Hexagonal Nb2Mn3Au from first principles

This crystal was modelled from Nb2Mn3Pt (P63/mmc) by replacing Pt by Au.

How was it computed?
We optimised the atoms and lattice with plane-wave r2SCAN in our DFT code, keeping the symmetry. For comparison we relaxed it with the hybrid HSE06 (our DFT code), PBEsol (our DFT code) and the machine-learned potential PET-OMat-S.

Computing times, on virtual CPUs of a shared AMD EPYC server
Method | k-points | One run
r2SCAN (our DFT code) | 8×8×4 | 53 s on 1 CPU
r2SCAN (VASP) | 8×8×4 | not given
PBEsol (our DFT code) | 8×8×4 | 23 s on 1 CPU
r2SCAN-L (VASP) | 8×8×4 | not given
r2SCAN (our DFT code, second run) | 8×8×4 | 38 s on 1 CPU
HSE06 (our DFT code) | 8×8×4 | 52 s on 8 CPUs
HISS (our DFT code) | 8×8×4 | 54 s on 8 CPUs
PET-OMat-S | n/a | under 1 s on 1 CPU
One run is the wall time to compute the 12-atom cell from scratch, at fixed geometry with those k-points, plus any analysis of its bands, orbitals and charges, which differs between methods.

The properties listed below are for a state with no moment on Mn. The formation energy's elemental references include antiferromagnetic fcc Mn. HSE06 tends to make a metal's bands too wide and its moments too large, so a GGA is often nearer to measurement. The density of states is a broadened average over interpolated bands, and can be 20% or more from the value at the Fermi level itself.

Where are the atoms?
Hexagonal, P63/mmc (No. 194), with a = 4.824 Å, c = 8.348 Å
Mn 6h (0.3614, 0.1807, 1/4)
Nb 4f (1/3, 2/3, 0.074)
Au 2a (0, 0, 0)

What does the calculation predict?
Property | Method and value
Formation energy (eV/atom) | r2SCAN gives 0.133, HSE06 gives 0.898, PBEsol gives −0.113, PET-OMat-S gives −0.082
Volume per atom (Å³) | r2SCAN gives 14.02, HSE06 gives 13.99, PBEsol gives 13.77, PET-OMat-S gives 14.44
Bulk modulus (GPa) | PBEsol gives 248, PET-OMat-S gives 179
Density of states within 0.4 eV of E_F (states/eV per atom) | r2SCAN gives 0.88, HSE06 gives 0.59, PBEsol gives 1.01
Shear modulus (GPa) | PBEsol gives 105, PET-OMat-S gives 69
Debye temperature from elasticity (K) | PBEsol gives 429, PET-OMat-S gives 351
Highest phonon at Γ (cm⁻¹) | PBEsol gives 321, PET-OMat-S gives 300

It has no band gap in r2SCAN, and the states at the Fermi level are mainly Mn d and Nb d. It has none in HSE06 or HISS either.

What is known of its stability?
At 0 K, PBEsol finds no imaginary vibration at the zone centre. In r2SCAN it is unstable against its elements.